Relaxed structures: NbW3S8

A uniaxial stress strained a sheet of NbW3S8 along a shortest lattice vector. Positive strain is tensile. The atoms and the rest of the lattice relaxed, so that the only stress is the imposed one.

A sheet of NbW3S8, relaxed in PBEsol (GPAW):
12
Lattice="0 -11.0754 0 3.1946 0 0 0 0 16.1546" pbc="T T F"
S 1.597 -10.092 6.513
S 0 -7.369 6.523
S 1.597 -4.645 6.528
S 0 -1.894 6.537
Nb 0 -11.044 8.079
W 1.597 -8.275 8.079
W 0 -5.55 8.079
W 1.597 -2.813 8.079
S 1.597 -10.092 9.645
S 0 -7.369 9.635
S 1.597 -4.645 9.63
S 0 -1.894 9.621

A sheet of NbW3S8, -2.4% uniaxial strain along a shortest lattice vector, relaxed in PBEsol (GPAW):
12
Lattice="0 -11.1315 0 3.118 0 0 0 0 16.1546" pbc="T T F"
S 1.559 -10.14 6.501
S 0 -7.403 6.511
S 1.559 -4.666 6.515
S 0 -1.899 6.526
Nb 0 -11.107 8.079
W 1.559 -8.324 8.079
W 0 -5.585 8.079
W 1.559 -2.835 8.079
S 0 -7.403 9.647
S 1.559 -4.666 9.643
S 0 -1.899 9.632
S 1.559 -10.14 9.657

A sheet of NbW3S8, -1.2% uniaxial strain along a shortest lattice vector, relaxed in PBEsol (GPAW):
12
Lattice="0 -11.1055 0 3.1563 0 0 0 0 16.1546" pbc="T T F"
S 1.578 -10.118 6.507
S 0 -7.387 6.517
S 1.578 -4.656 6.522
S 0 -1.897 6.532
Nb 0 -11.077 8.079
W 1.578 -8.301 8.079
W 0 -5.569 8.079
W 1.578 -2.824 8.079
S 0 -7.387 9.641
S 1.578 -4.656 9.636
S 0 -1.897 9.626
S 1.578 -10.118 9.651

A sheet of NbW3S8, +1.2% uniaxial strain along a shortest lattice vector, relaxed in PBEsol (GPAW):
12
Lattice="0 -11.0437 0 3.233 0 0 0 0 16.1546" pbc="T T F"
S 1.616 -10.065 6.519
S 0 -7.349 6.529
S 1.616 -4.633 6.533
S 0 -1.89 6.541
Nb 0 -11.009 8.079
W 1.616 -8.248 8.079
W 0 -5.531 8.079
W 1.616 -2.801 8.079
S 1.616 -10.065 9.64
S 0 -7.349 9.63
S 1.616 -4.633 9.625
S 0 -1.89 9.617

A sheet of NbW3S8, +2.4% uniaxial strain along a shortest lattice vector, relaxed in PBEsol (GPAW):
12
Lattice="0 -11.0103 0 3.2713 0 0 0 0 16.1546" pbc="T T F"
S 1.636 -10.037 6.524
S 0 -7.329 6.534
S 1.636 -4.621 6.539
S 0 -1.887 6.546
Nb 0 -10.973 8.079
W 1.636 -8.219 8.079
W 0 -5.51 8.079
W 1.636 -2.789 8.079
S 1.636 -10.037 9.634
S 0 -7.329 9.624
S 1.636 -4.621 9.619
S 0 -1.887 9.612

A sheet of NbW3S8, +2.4% uniaxial strain along a shortest lattice vector, other dimensions held, relaxed in PBEsol (GPAW):
12
Lattice="0 -11.0756 0 3.2713 0 0 0 0 16.1546" pbc="T T F"
S 1.636 -10.094 6.527
S 0 -7.372 6.538
S 1.636 -4.648 6.543
S 0 -1.898 6.55
Nb 0 -11.038 8.079
W 1.636 -8.269 8.079
W 0 -5.545 8.079
W 1.636 -2.807 8.079
S 1.636 -10.094 9.631
S 0 -7.372 9.62
S 1.636 -4.648 9.615
S 0 -1.898 9.608
